Relaxed structures: SiO2

Films of SiO2 with (100) faces were cut to different thicknesses. Each has the bulk's composition, and bare surfaces. The in-plane lattice was held at the bulk's, and all atoms relaxed.

The (100) surface of SiO2 (P42/mnm), 6.3 Å film, relaxed in PBE (VASP):
9
Lattice="4.2335 0 0 0 2.6935 0 0 0 18.8631" pbc="T T F"
O 2.694 0 6.42
Si 2.212 1.347 7.339
O 1.17 0 8.08
O 3.366 1.347 8.646
Si 0 0 9.432
O 0.867 1.347 10.217
O 3.063 0 10.784
Si 2.021 1.347 11.524
O 1.539 0 12.443

The (100) surface of SiO2 (P42/mnm), 14.8 Å film, relaxed in PBE (VASP):
21
Lattice="4.2335 0 0 0 2.6935 0 0 0 27.3221" pbc="T T F"
O 2.69 0 6.406
Si 2.213 1.347 7.326
O 1.177 0 8.074
O 3.369 1.347 8.629
Si 0.006 0 9.418
O 0.817 1.347 10.235
O 2.937 0 10.727
Si 2.117 1.347 11.542
O 1.296 0 12.357
O 3.413 1.347 12.845
Si 0 0 13.661
O 0.82 1.347 14.477
O 2.937 0 14.965
Si 2.116 1.347 15.781
O 1.297 0 16.595
O 3.417 1.347 17.087
Si 4.228 0 17.904
O 0.865 1.347 18.694
O 3.057 0 19.248
Si 2.02 1.347 19.996
O 1.543 0 20.917
